Computed properties of Sc2InS (P63/mmc)

This crystal was built from Sc2InSe (P63/mmc) by replacing Se by S.

How was it computed?
The geometry is from r2SCAN (VASP, 450 eV cutoff) under symmetry constraints. Values from PBEsol (VASP) and the machine-learned potential PET-OMat-S follow a separate relaxation.

Computing times, on virtual CPUs of a shared Intel Xeon server
Method | k-points | One run
r2SCAN (VASP) | 11×11×2 | 4.1 min on 1 CPU
PBEsol (VASP) | 11×11×2 | 93 s on 1 CPU
sX-LDA (VASP) | 10×10×2 | 27 min on 16 CPUs
PET-OMat-S | n/a | under 1 s on 1 CPU
One run is the wall time to compute the 8-atom cell from scratch, at fixed geometry with those k-points, plus any analysis of its bands, orbitals and charges, which differs between methods. sX-LDA (VASP) takes its exact exchange from every second k-point along each axis.

The formation energy's elemental references include the S8 molecule. The density of states is a broadened average over interpolated bands, and can be 20% or more from the value at the Fermi level itself.

Where are the atoms?
data_Sc2InS
_symmetry_space_group_name_H-M 'P63/mmc'
_symmetry_Int_Tables_number 194
_cell_length_a 3.582
_cell_length_b 3.582
_cell_length_c 15.134
_cell_angle_alpha 90
_cell_angle_beta 90
_cell_angle_gamma 120
loop_
_atom_site_label
_atom_site_fract_x
_atom_site_fract_y
_atom_site_fract_z
Sc1 0.6667 0.3333 0.0983
S1 0 0 0
In1 0.3333 0.6667 0.25

What does the calculation predict?
Property | r2SCAN | PBEsol | PET-OMat-S
Formation energy (eV/atom) | −1.337 | −1.258 | −1.164
Volume per atom (Å³) | 21.02 | 20.30 | 21.20
Bulk modulus (GPa) | 82 | 83 | 71
Density of states at E_F (states/eV per atom) | 0.50 | 0.51 | n/a
Shear modulus (GPa) | 51 | 50 | 34
Debye temperature from elasticity (K) | 394 | 390 | 323

It has no band gap in r2SCAN, and the states at the Fermi level are mainly Sc d. It has none in sX-LDA either.

What is known of its stability?
At 0 K, PBEsol finds no imaginary vibration at the zone centre, though PET-OMat-S finds it unstable, with imaginary vibration in a supercell of 32 atoms (down to 27i cm⁻¹).